Relaxed structures: GaSb

In GaSb, every Sb atom was replaced by P, As or Bi. Each began in the structure of GaSb, and the atoms and the lattice relaxed within its symmetry.

GaSb (P4/mmm), unstable to distortion according to a learned potential, relaxed in PBE (VASP):
{"group": "P4/mmm", "cell": {"a": 3.265, "c": 4.592}, "sites": [["Ga", "1a", 0, 0, 0], ["Sb", "1d", 0.5, 0.5, 0.5]]}

GaP (P4/mmm), unstable to distortion according to a learned potential, relaxed in PBE (VASP):
{"group": "P4/mmm", "cell": {"a": 3.163, "c": 3.325}, "sites": [["Ga", "1a", 0, 0, 0], ["P", "1d", 0.5, 0.5, 0.5]]}

GaAs (P4/mmm), unstable to distortion according to a learned potential, relaxed in PBE (VASP):
{"group": "P4/mmm", "cell": {"a": 2.753, "c": 5.358}, "sites": [["As", "1d", 0.5, 0.5, 0.5], ["Ga", "1a", 0, 0, 0]]}

GaBi (P4/mmm), unstable to distortion according to a learned potential, relaxed in PBE (VASP):
{"group": "P4/mmm", "cell": {"a": 3.4, "c": 4.622}, "sites": [["Bi", "1d", 0.5, 0.5, 0.5], ["Ga", "1a", 0, 0, 0]]}

GaBi (P4/mmm), held on the lattice of GaSb, relaxed in PBE (VASP):
{"group": "P4/mmm", "cell": {"a": 3.265, "c": 4.592}, "sites": [["Bi", "1d", 0.5, 0.5, 0.5], ["Ga", "1a", 0, 0, 0]]}
